Relaxed structures: SrRuBi2

One point defect at a time was put into SrRuBi2: Ru vacancy; Bi vacancy (8-fold site). The perfect cell has 32 atoms. Its lattice was held, and the atoms relaxed.

SrRuBi2 (C2/m), relaxed in PBEsol (VASP):
{"group": "C2/m", "cell": {"a": 6.408, "b": 6.408, "c": 11.049, "beta": 106.86}, "sites": [["Bi", "4e", 0.25, 0.25, 0], ["Bi", "4i", 0.1815, 0.5, 0.3632], ["Ru", "4h", 0, 0.2499, 0.5], ["Sr", "4i", 0.1288, 0, 0.2578]]}

SrRuBi2 (started in C2/m), relaxed in AM05 (SIESTA):
{"group": "I4/mmm", "cell": {"a": 4.57, "c": 20.901}, "sites": [["Bi", "4c", 0, 0.5, 0], ["Bi", "4e", 0, 0, 0.1795], ["Ru", "4d", 0, 0.5, 0.25], ["Sr", "4e", 0, 0, 0.3685]]}

A neutral Ru vacancy in SrRuBi2 (C2/m), 32-atom cell, relaxed in PBEsol (VASP):
{"group": "C2", "cell": {"a": 12.816, "b": 12.816, "c": 11.049, "beta": 106.86}, "sites": [["Bi", "4c", 0.0876, 0.7516, 0.3572], ["Bi", "4c", 0.0881, 0.2583, 0.3858], ["Bi", "4c", 0.1237, 0.8753, 0.9962], ["Bi", "4c", 0.1239, 0.1247, 0.9974], ["Bi", "4c", 0.1247, 0.6253, 0.9987], ["Bi", "4c", 0.1254, 0.3748, 0.9997], ["Bi", "4c", 0.1453, 0.4919, 0.6143], ["Bi", "4c", 0.1591, 0.9983, 0.6427], ["Ru", "2b", 0, 0.1163, 0.5], ["Ru", "2b", 0, 0.6337, 0.5], ["Ru", "2b", 0, 0.8749, 0.5], ["Ru", "4c", 0.2414, 0.8749, 0.4998], ["Ru", "4c", 0.2493, 0.1251, 0.4973], ["Sr", "4c", 0.064, 0.5001, 0.2552], ["Sr", "4c", 0.0706, 0.0051, 0.2603], ["Sr", "4c", 0.1867, 0.2501, 0.7449], ["Sr", "4c", 0.1904, 0.7447, 0.7398]]}

A neutral Ru vacancy in SrRuBi2 (C2/m), 32-atom cell, relaxed in AM05 (SIESTA):
{"group": "C2", "cell": {"a": 12.926, "b": 12.926, "c": 10.939, "beta": 107.18}, "sites": [["Bi", "4c", 0.0859, 0.752, 0.3517], ["Bi", "4c", 0.088, 0.2574, 0.3821], ["Bi", "4c", 0.1238, 0.8752, 0.9963], ["Bi", "4c", 0.1241, 0.1248, 0.9974], ["Bi", "4c", 0.1248, 0.3748, 0.9984], ["Bi", "4c", 0.1249, 0.6252, 0.9988], ["Bi", "4c", 0.147, 0.4927, 0.618], ["Bi", "4c", 0.16, 0.998, 0.6482], ["Ru", "2b", 0, 0.1156, 0.5], ["Ru", "2b", 0, 0.6344, 0.5], ["Ru", "2b", 0, 0.8749, 0.5], ["Ru", "4c", 0.2407, 0.875, 0.4999], ["Ru", "4c", 0.2498, 0.125, 0.4992], ["Sr", "4c", 0.0656, 0.5003, 0.26], ["Sr", "4c", 0.0721, 0.0055, 0.2643], ["Sr", "4c", 0.1856, 0.2498, 0.7399], ["Sr", "4c", 0.1898, 0.7443, 0.7358]]}

A neutral Bi vacancy (8-fold site) in SrRuBi2 (C2/m), 32-atom cell, relaxed in PBEsol (VASP):
31
Lattice="0 -9.0621 0 9.0621 0 0 -2.2655 -2.2655 10.5741" pbc="T T T"
Bi 2.212 -8.727 0.009
Bi 4.652 -6.786 0.011
Bi 8.752 -6.798 0.008
Bi 2.223 -4.836 0.01
Bi 6.915 -3.864 0.012
Bi 4.176 -2.27 0.015
Bi 6.918 -0.613 0.011
Sr 4.537 -9.066 2.686
Sr 0 -9.034 2.726
Sr -0.002 -4.555 2.728
Sr 4.541 -4.519 2.685
Bi 2.259 -2.268 3.85
Bi 6.797 -2.263 3.847
Bi 2.27 -6.788 3.854
Bi 6.787 -6.793 3.858
Ru 2.256 -9.061 5.29
Ru 6.805 -9.058 5.302
Ru 0.005 -6.791 5.296
Ru 4.523 -6.794 5.305
Ru 2.265 -4.525 5.312
Ru 6.792 -4.529 5.306
Ru -0.007 -2.264 5.292
Ru 4.532 -2.262 5.284
Bi 0.008 -9.06 6.747
Bi 4.522 -9.064 6.733
Bi 4.53 -4.522 6.746
Bi -0.003 -4.527 6.752
Sr 2.275 -6.783 7.913
Sr 6.794 -6.82 7.863
Sr 2.275 -2.27 7.915
Sr 6.797 -2.239 7.869

A neutral Bi vacancy (8-fold site) in SrRuBi2 (C2/m), 32-atom cell, relaxed in AM05 (SIESTA):
31
Lattice="0 -9.1401 0 9.1401 0 0 -2.285 -2.285 10.4505" pbc="T T T"
Bi 2.24 -8.808 0.009
Bi 8.774 -6.853 0.011
Bi 4.715 -6.849 0.011
Bi 2.243 -4.884 0.011
Bi 6.977 -3.944 0.012
Bi 4.196 -2.282 0.014
Bi 6.975 -0.594 0.011
Sr 4.577 -9.14 2.716
Sr 4.58 -4.56 2.709
Sr 0.003 -9.113 2.75
Sr 0.002 -4.59 2.754
Bi 2.291 -6.844 3.769
Bi 6.849 -6.848 3.768
Bi 2.283 -2.287 3.759
Bi 6.858 -2.283 3.761
Ru 2.276 -9.139 5.227
Ru 6.864 -9.132 5.237
Ru 4.565 -6.852 5.242
Ru 0.004 -6.847 5.236
Ru 6.854 -4.568 5.247
Ru -0.004 -2.284 5.227
Ru 4.573 -2.279 5.222
Ru 2.283 -4.562 5.252
Bi 0.009 -9.138 6.707
Bi 4.561 -9.141 6.697
Bi -0.002 -4.563 6.718
Bi 4.571 -4.561 6.709
Sr 6.854 -6.883 7.716
Sr 6.857 -2.25 7.722
Sr 2.294 -6.844 7.763
Sr 2.294 -2.287 7.761
